AuInH4 (Cmmm)

AuInH4 was built from AuGaF4 (Cmmm; itself made from MgF2 by substitution) by replacing F by H, then replacing Ga by In.

The geometry is from PBE+D3(BJ) (VASP, 520 eV cutoff) under symmetry constraints.

Computing times, on virtual CPUs of a shared server
Method | k-points | One run
PBE+D3(BJ) (VASP) | 8×8×10 | 69 s on 1 CPU
MS2 (VASP) | 8×8×10 | 6.9 min on 1 CPU
One run is the wall time to compute the 6-atom cell from scratch, at fixed geometry with those k-points, plus any analysis of its bands, orbitals and charges, which differs between methods.

A machine-learned potential finds that this structure, once disturbed, distorts and gains at least 98 meV per atom. The density of states is a broadened average over interpolated bands, and can be 20% or more from the value at the Fermi level itself.

Property | PBE+D3(BJ)
Formation energy (eV/atom) | 0.328
Volume per atom (Å³) | 11.72
Density of states at E_F (states/eV per atom) | 0.08

It has no band gap in PBE+D3(BJ). PBE+D3(BJ) in the program GPAW has no result, as its relaxation didn't settle in 14 steps.

In PBE+D3(BJ) it is unstable against its elements.

The crystal is orthorhombic (Cmmm). Its primitive cell in POSCAR format:
AuInH4
1.0
3.2789 -2.7831 0
3.2789 2.7831 0
0 0 3.853
H In Au
4 1 1
Direct
0.2979 0.7021 0
0.7692 0.7692 0.5
0.7021 0.2979 0
0.2308 0.2308 0.5
0.5 0.5 0.5
0 0 0